Relaxed structures: ScBiS3

In ScBiS3, one S atom in 24 (next to 3 Bi) was replaced by P or Sb. All runs used one cell of 40 atoms, in which the atoms and the lattice relaxed.

P substituting for S (next to 3 Bi) in ScBiS3 (P21/m), 1 in 24, spin-polarized, relaxed in HSE06:
40
Lattice="-6.3829 7.6668 0.2091 -6.3829 -7.6668 0.2091 3.096 0 10.6571" pbc="T T T"
S -4.872 0.956 0.839
S -4.872 4.794 0.839
S -4.897 -2.888 0.871
S -11.279 0.971 1.08
Bi -6.224 -0.943 2.005
Bi -6.202 2.875 1.99
Bi -6.224 6.693 2.005
Bi -6.16 -4.792 2.149
S -4.397 -0.962 4.047
S -1.015 0.98 4.045
S -4.407 2.875 4.042
S -4.386 -4.792 4.078
S -7.398 -2.897 4.254
S -10.78 -0.954 4.256
S -7.415 0.951 4.262
S -7.415 4.799 4.262
Sc -3.233 0.964 5.304
Sc -3.233 4.786 5.304
Sc -3.214 -2.836 5.356
Sc -0.028 -0.947 5.52
Sc -9.597 0.919 5.565
Sc -6.411 -0.97 5.729
Sc -6.43 2.875 5.726
Sc -6.421 -4.792 5.782
S -2.25 -4.792 6.77
S -2.227 -0.92 6.757
S 1.133 0.958 6.808
S -2.25 2.875 6.786
S -5.249 -2.874 7.017
S -8.61 -0.996 6.966
S -5.257 0.958 6.988
S -5.257 4.792 6.988
Bi -3.465 -6.692 9.139
Bi -3.465 -2.892 9.139
Bi -3.483 0.947 9.058
Bi -3.483 4.803 9.058
S 1.565 -0.974 10.035
P -4.971 -4.792 10.237
S -4.818 -0.943 10.244
S -4.804 2.875 10.209

P substituting for S (next to 3 Bi) in ScBiS3 (P21/m), 1 in 24, spin-polarized, relaxed in PBEsol:
40
Lattice="-6.2908 7.5992 -0.0206 -6.2908 -7.5992 -0.0206 3.426 0 10.3906" pbc="T T T"
S -4.696 -2.864 0.442
S -4.638 0.946 0.438
S -10.987 0.964 0.422
S -4.638 4.754 0.438
Bi -6.138 -4.75 1.608
Bi -5.996 -0.945 1.684
Bi -5.989 2.85 1.663
Bi -5.996 6.645 1.684
S -4.081 -4.75 3.726
S -4.08 -0.956 3.698
S -10.371 -0.943 3.677
S -4.084 2.85 3.693
S -7.081 -2.857 3.802
S -7.079 0.958 3.825
S -0.79 0.957 3.823
S -7.079 4.741 3.825
Sc -3.028 -2.868 5.028
Sc -3.024 0.946 4.998
Sc -9.318 0.968 5.008
Sc -3.024 4.753 4.998
Sc -6.096 -4.75 5.317
Sc -6.109 -0.946 5.33
Sc -6.112 2.85 5.343
Sc 0.182 -0.954 5.351
S -2.05 -4.75 6.544
S -8.346 -0.958 6.469
S -2.055 -0.942 6.49
S -2.053 2.85 6.507
S -5.068 -2.845 6.642
S -5.046 0.948 6.645
S -5.046 4.751 6.645
S 1.223 0.945 6.663
Bi -3.217 -6.609 8.747
Bi -3.217 -2.89 8.747
Bi -3.109 0.933 8.655
Bi -3.109 4.766 8.655
S -4.486 -0.91 9.934
S -4.434 2.85 9.88
P -4.652 -4.75 9.99
S 1.805 -0.99 9.954

P substituting for S (next to 3 Bi) in ScBiS3 (P21/m), 1 in 24, spin-polarized, relaxed in r2SCAN:
40
Lattice="-6.3789 7.6789 0.1521 -6.3789 -7.6789 0.1521 3.1879 0 10.6167" pbc="T T T"
S -4.826 0.956 0.73
S -4.826 4.803 0.73
S -4.831 -2.884 0.767
S -11.21 0.964 0.919
Bi -6.188 -0.944 1.925
Bi -6.168 2.88 1.899
Bi -6.188 6.703 1.925
Bi -6.119 -4.799 2.031
S -4.32 -4.799 3.995
S -4.327 -0.964 3.967
S -0.967 0.984 3.988
S -4.336 2.88 3.957
S -7.346 -2.903 4.14
S -10.705 -0.956 4.119
S -7.363 0.952 4.152
S -7.363 4.807 4.152
Sc -3.19 0.966 5.237
Sc -3.19 4.793 5.237
Sc -3.174 -2.842 5.292
Sc -9.553 0.922 5.444
Sc 0.023 -0.947 5.488
Sc -6.356 -0.973 5.64
Sc -6.373 2.88 5.632
Sc -6.365 -4.799 5.688
S -2.206 -4.799 6.72
S -2.185 -0.922 6.705
S -2.206 2.88 6.737
S 1.154 0.96 6.793
S -5.225 -2.88 6.945
S -8.564 -0.997 6.858
S -5.231 0.96 6.912
S -5.231 4.799 6.912
Bi -3.418 0.945 8.985
Bi -3.418 4.814 8.985
Bi -3.405 -6.696 9.082
Bi -3.405 -2.903 9.082
S 1.613 -0.977 10.047
P -4.889 -4.799 10.246
S -4.766 -0.943 10.199
S -4.75 2.88 10.156

Sb substituting for S (next to 3 Bi) in ScBiS3 (P21/m), 1 in 24, spin-polarized, relaxed in HSE06:
40
Lattice="-6.3788 7.6902 0.224 -6.3788 -7.6902 0.224 3.0693 0 10.6792" pbc="T T T"
S -4.908 -2.89 0.889
S -4.867 0.955 0.878
S -4.867 4.813 0.878
S -11.287 0.967 1.113
Bi -6.193 2.884 2.024
Bi -6.215 -0.942 2.062
Bi -6.215 6.71 2.062
Bi -6.157 -4.806 2.161
S -1.012 0.983 4.041
S -4.373 -4.806 4.102
S -4.39 -0.972 4.064
S -4.404 2.884 4.058
S -7.391 -2.905 4.265
S -10.769 -0.951 4.288
S -7.404 0.956 4.288
S -7.404 4.812 4.288
Sc -3.222 0.966 5.316
Sc -3.222 4.802 5.316
Sc -3.202 -2.86 5.389
Sc -0.025 -0.947 5.53
Sc -9.581 0.937 5.613
Sc -6.407 -4.806 5.791
Sc -6.404 -0.976 5.754
Sc -6.425 2.884 5.757
S -2.237 -4.806 6.794
S -2.222 -0.922 6.761
S 1.132 0.955 6.803
S -2.24 2.884 6.781
S -5.247 -2.878 7.027
S -8.601 -1.001 6.985
S -5.24 0.961 7.004
S -5.24 4.807 7.004
Bi -3.483 0.963 9.083
Bi -3.483 4.804 9.083
Bi -3.51 -6.766 9.219
Bi -3.51 -2.846 9.219
S 1.535 -1.038 10.05
S -4.803 2.884 10.226
Sb -5.427 -4.806 10.302
S -4.844 -0.884 10.274

Sb substituting for S (next to 3 Bi) in ScBiS3 (P21/m), 1 in 24, spin-polarized, relaxed in PBEsol:
40
Lattice="-6.2896 7.6254 0.0518 -6.2896 -7.6254 0.0518 3.3065 0 10.433" pbc="T T T"
S -4.723 -2.873 0.588
S -4.669 0.944 0.585
S -11.012 0.966 0.64
S -4.669 4.776 0.585
Bi -6.078 -4.766 1.804
Bi -6.076 -0.941 1.802
Bi -6.052 2.86 1.769
Bi -6.076 6.66 1.802
S -4.144 -4.766 3.814
S -4.146 -0.972 3.784
S -10.436 -0.934 3.836
S -4.154 2.86 3.774
S -7.14 -2.876 3.905
S -7.146 0.956 3.932
S -0.85 0.97 3.853
S -7.146 4.763 3.932
Sc -3.065 -2.862 5.13
Sc -3.073 0.949 5.061
Sc -3.073 4.77 5.061
Sc -9.355 0.955 5.182
Sc -6.156 -4.766 5.442
Sc -6.157 -0.963 5.431
Sc 0.132 -0.943 5.379
Sc -6.168 2.86 5.441
S -2.087 -0.925 6.543
S -2.088 -4.766 6.599
S -8.376 -0.981 6.595
S -2.098 2.86 6.554
S -5.1 -2.858 6.741
S -5.08 0.95 6.721
S 1.189 0.952 6.69
S -5.08 4.769 6.721
Bi -3.171 0.957 8.738
Bi -3.171 4.762 8.738
Bi -3.217 -6.696 8.862
Bi -3.217 -2.835 8.862
S 1.727 -1.031 9.926
S -4.525 2.86 9.935
Sb -5.166 -4.766 9.995
S -4.562 -0.876 9.978

Sb substituting for S (next to 3 Bi) in ScBiS3 (P21/m), 1 in 24, spin-polarized, relaxed in r2SCAN:
40
Lattice="-6.3721 7.7025 0.1969 -6.3721 -7.7025 0.1969 3.111 0 10.6661" pbc="T T T"
S -4.863 -2.891 0.839
S -4.838 0.951 0.832
S -4.838 4.826 0.832
S -11.235 0.965 1.036
Bi -6.208 -0.947 2.023
Bi -6.185 2.888 1.985
Bi -6.208 6.724 2.023
Bi -6.138 -4.814 2.102
S -4.348 -0.973 4.027
S -0.994 0.986 4.013
S -4.361 2.888 4.019
S -4.332 -4.814 4.064
S -7.366 -2.911 4.21
S -10.721 -0.952 4.224
S -7.379 0.958 4.232
S -7.379 4.818 4.232
Sc -3.201 0.967 5.29
Sc -3.201 4.81 5.29
Sc -3.183 -2.865 5.362
Sc 0.001 -0.949 5.516
Sc -9.555 0.94 5.559
Sc -6.374 -4.814 5.748
Sc -6.371 -0.977 5.713
Sc -6.39 2.888 5.716
S -2.196 -0.924 6.745
S -2.209 -4.814 6.781
S 1.138 0.957 6.8
S -2.213 2.888 6.767
S -8.568 -1.002 6.942
S -5.235 -2.882 6.997
S -5.229 0.962 6.974
S -5.229 4.815 6.974
Bi -3.441 0.965 9.062
Bi -3.441 4.812 9.062
Bi -3.463 -6.777 9.195
Bi -3.463 -2.851 9.195
S 1.549 -1.04 10.06
S -4.784 2.888 10.21
Sb -5.392 -4.814 10.288
S -4.823 -0.886 10.257
